Computed properties of LaSi2Ge2 (P-3m1)

This crystal was derived from LaAl2Ge2 (P-3m1) by replacing Al by Si.

We optimised the atoms and lattice with plane-wave PBEsol, keeping the symmetry. For comparison we relaxed it with the machine-learned potential MACE-MPA-0.

Computing times, on virtual CPUs of a shared Intel Xeon (Granite Rapids) server
Method | k-points | One run
PBEsol | 10×10×6 | 34 s on 1 CPU
r2SCAN | 10×10×6 | 24 s on 1 CPU
MACE-MPA-0 | n/a | under 1 s on 1 CPU
One run is the wall time to compute the 5-atom cell from scratch, at fixed geometry with those k-points, plus any analysis of its bands, orbitals and charges, which differs between methods.

The plasma energy is the unscreened one, from the bands' slopes on the Fermi surface, which was sampled on a fine grid of its own, and not on the k-mesh. It is not the plasmon's energy, which is shifted by transitions between bands. Among metals that have been measured, Drude fits to optical data mostly come within 10% of such values for simple and noble metals. They are up to about 40% lower for transition metals and their compounds, and lower still for strongly correlated ones. The mean over directions is a root mean square. The resistivity is only the part that phonons cause in a perfect, ordered crystal, by the Boltzmann equation with harmonic phonons and no thermal expansion. In tests, half of 39 compounds measured 1.2 to 2 times PBEsol's, in part from their defects. A third measured more, carbides often several times as much, and a few somewhat less. The mean over directions is the inverse of the mean conductivity, and is near a polycrystal's value.

data_LaSi2Ge2
_symmetry_space_group_name_H-M 'P-3m1'
_symmetry_Int_Tables_number 164
_cell_length_a 4.364
_cell_length_b 4.364
_cell_length_c 6.384
_cell_angle_alpha 90
_cell_angle_beta 90
_cell_angle_gamma 120
loop_
_atom_site_label
_atom_site_fract_x
_atom_site_fract_y
_atom_site_fract_z
Si1 0.6667 0.3333 0.2873
Ge1 0.3333 0.6667 0.3308
La1 0 0 0

Method | Formation energy (eV/atom) | Volume per atom (Å³) | Resistivity from phonons at 300 K (mean over directions), in μΩ cm | Drude plasma energy (mean over directions), in eV
PBEsol | −0.302 | 21.05 | 32.4 | 5.51
MACE-MPA-0 | −0.234 | 21.84 | n/a | n/a

It has no band gap in PBEsol, and the states at the Fermi level are mainly La d, Ge p and Si p.

At 0 K, PBEsol finds no imaginary vibration in a supercell of 90 atoms.